Relaxed structures: HfWO5

Biaxial strain was applied to HfWO5 in the (100) plane. Positive strain is tensile. Indices refer to the conventional cell of the ordered crystal (Pmn21). The atoms and the rest of the lattice relaxed, so that the only stress is the imposed one.

HfWO5 (Pmn21), unstable to distortion according to a learned potential, relaxed in r2SCAN (VASP):
{"group": "Pmn2_1", "cell": {"a": 3.836, "b": 3.925, "c": 13.206}, "sites": [["Hf", "2a", 0, 0.9934, 0.8533], ["O", "2a", 0, 0.0226, 0.6714], ["O", "2a", 0, 0.4746, 0.1505], ["O", "2a", 0, 0.4943, 0.8678], ["O", "2a", 0, 0.9845, 0.0128], ["O", "2a", 0, 0.9973, 0.2975], ["W", "2a", 0, 0.9242, 0.1467]]}

HfWO5 (Pmn21), -1% biaxial strain in the (100) plane, relaxed in r2SCAN (VASP):
{"group": "Pmn2_1", "cell": {"a": 3.861, "b": 3.886, "c": 13.074}, "sites": [["Hf", "2a", 0, 0.994, 0.8516], ["O", "2a", 0, 0.0237, 0.6711], ["O", "2a", 0, 0.4726, 0.151], ["O", "2a", 0, 0.4947, 0.8693], ["O", "2a", 0, 0.9853, 0.0119], ["O", "2a", 0, 0.9972, 0.2983], ["W", "2a", 0, 0.928, 0.1467]]}

HfWO5 (Pmn21), -1% biaxial strain in the (100) plane, relaxed in PBE (VASP):
{"group": "Pmn2_1", "cell": {"a": 3.886, "b": 3.907, "c": 13.213}, "sites": [["Hf", "2a", 0, 0.9956, 0.8516], ["O", "2a", 0, 0.0221, 0.6705], ["O", "2a", 0, 0.4757, 0.1506], ["O", "2a", 0, 0.4958, 0.8708], ["O", "2a", 0, 0.9858, 0.012], ["O", "2a", 0, 0.997, 0.298], ["W", "2a", 0, 0.9324, 0.1464]]}

HfWO5 (Pmn21), +1% biaxial strain in the (100) plane, relaxed in r2SCAN (VASP):
{"group": "Pmn2_1", "cell": {"a": 3.812, "b": 3.965, "c": 13.338}, "sites": [["Hf", "2a", 0, 0.9927, 0.8549], ["O", "2a", 0, 0.0199, 0.6715], ["O", "2a", 0, 0.4784, 0.15], ["O", "2a", 0, 0.4939, 0.8667], ["O", "2a", 0, 0.9845, 0.0135], ["O", "2a", 0, 0.9976, 0.2967], ["W", "2a", 0, 0.9224, 0.1466]]}

HfWO5 (Pmn21), +1% biaxial strain in the (100) plane, relaxed in PBE (VASP):
{"group": "Pmn2_1", "cell": {"a": 3.837, "b": 3.986, "c": 13.48}, "sites": [["Hf", "2a", 0, 0.9942, 0.855], ["O", "2a", 0, 0.0174, 0.6704], ["O", "2a", 0, 0.4825, 0.1497], ["O", "2a", 0, 0.4949, 0.8687], ["O", "2a", 0, 0.986, 0.0136], ["O", "2a", 0, 0.9977, 0.2965], ["W", "2a", 0, 0.9275, 0.1462]]}

HfWO5 (Pmn21), +2% biaxial strain in the (100) plane, relaxed in r2SCAN (VASP):
{"group": "Pmn2_1", "cell": {"a": 3.788, "b": 4.004, "c": 13.47}, "sites": [["Hf", "2a", 0, 0.9919, 0.8563], ["O", "2a", 0, 0.0165, 0.6712], ["O", "2a", 0, 0.4827, 0.1496], ["O", "2a", 0, 0.4937, 0.8662], ["O", "2a", 0, 0.9846, 0.0142], ["O", "2a", 0, 0.9978, 0.2961], ["W", "2a", 0, 0.9213, 0.1464]]}

HfWO5 (Pmn21), +2% biaxial strain in the (100) plane, relaxed in PBE (VASP):
{"group": "Pmn2_1", "cell": {"a": 3.813, "b": 4.026, "c": 13.614}, "sites": [["Hf", "2a", 0, 0.9935, 0.8567], ["O", "2a", 0, 0.014, 0.6699], ["O", "2a", 0, 0.4869, 0.1493], ["O", "2a", 0, 0.4947, 0.868], ["O", "2a", 0, 0.9862, 0.0142], ["O", "2a", 0, 0.9979, 0.2959], ["W", "2a", 0, 0.9264, 0.146]]}

HfWO5 (Pmn21), +2% biaxial strain in the (100) plane, other dimensions held, relaxed in r2SCAN (VASP):
{"group": "Pmn2_1", "cell": {"a": 3.836, "b": 4.004, "c": 13.47}, "sites": [["Hf", "2a", 0, 0.9928, 0.8551], ["O", "2a", 0, 0.019, 0.6715], ["O", "2a", 0, 0.4843, 0.1501], ["O", "2a", 0, 0.4944, 0.8653], ["O", "2a", 0, 0.9855, 0.0145], ["O", "2a", 0, 0.9983, 0.2965], ["W", "2a", 0, 0.9231, 0.1469]]}

HfWO5 (Pmn21), +2% biaxial strain in the (100) plane, other dimensions held, relaxed in PBE (VASP):
{"group": "Pmn2_1", "cell": {"a": 3.861, "b": 4.026, "c": 13.614}, "sites": [["Hf", "2a", 0, 0.9942, 0.8554], ["O", "2a", 0, 0.0168, 0.6704], ["O", "2a", 0, 0.4879, 0.1498], ["O", "2a", 0, 0.4952, 0.8671], ["O", "2a", 0, 0.9868, 0.0146], ["O", "2a", 0, 0.9984, 0.2962], ["W", "2a", 0, 0.9277, 0.1465]]}
